Monoclinic Cs5AuCl4 from first principles

Cs5AuCl4 was modelled from K5AuCl4 (C2/m) by replacing K by Cs.

We optimised the atoms and lattice with plane-wave HSE06 in VASP, keeping the symmetry. We then ran revTPSS (VASP) on the result. For comparison we relaxed it with r2SCAN (VASP) and the machine-learned potential PET-OMAD-S+D3(BJ).

Computing times, on virtual CPUs of a shared Intel Xeon server
Method | k-points | One run
HSE06 (VASP) | 3×3×3 | 7.9 min on 16 CPUs
r2SCAN (VASP) | 6×6×6 | 3.4 min on 8 CPUs
revTPSS (VASP) | 6×6×6 | 8.9 min on 4 CPUs
r2SCAN-L (VASP) | 6×6×6 | 25 min on 4 CPUs
HSE03 (VASP) | 3×3×3 | 4.9 min on 16 CPUs
PET-OMAD-S+D3(BJ) | n/a | under 1 s on 1 CPU
One run is the wall time to compute the 10-atom cell from scratch, at fixed geometry with those k-points, plus any analysis of its bands, orbitals and charges, which differs between methods. Semilocal runs correct the energies, forces and stresses of HSE06 (VASP) for a coarse k-mesh, and a single run's time leaves them out.

The HSE06 k-mesh is coarse, which can put its gap about 0.1 eV off.

The crystal is monoclinic (C2/m). Its primitive cell in JSON:
{"lattice_angstrom": [[0.0, -5.0193, 0.0], [-8.3541, 2.5097, -0.0068], [-2.2484, 2.5097, -10.7365]], "species": ["Cl", "Cl", "Cl", "Cl", "Cs", "Cs", "Cs", "Cs", "Cs", "Au"], "fractional": [[0.7984, 0.8931, 0.7036], [0.2016, 0.1069, 0.2964], [0.5981, 0.2958, 0.9003], [0.4019, 0.7042, 0.0997], [0.0, 0.0, 0.0], [0.7976, 0.4025, 0.1926], [0.2024, 0.5975, 0.8074], [0.6057, 0.8173, 0.3941], [0.3943, 0.1827, 0.6059], [0.0, 0.5, 0.5]]}

Method | Band gap (eV) | Formation energy (eV/atom) | Volume per atom (Å³) | Bulk modulus (GPa)
HSE06 | 4.06 | −1.707 | 45.01 | n/a
r2SCAN | 3.87 | −1.845 | 43.90 | n/a
PET-OMAD-S+D3(BJ) | n/a | −1.700 | 39.16 | 16
revTPSS | 3.71 | n/a | n/a | n/a

In HSE06 the gap is nearly direct.

At 0 K, PET-OMAD-S+D3(BJ) finds no imaginary vibration in a supercell of 40 atoms.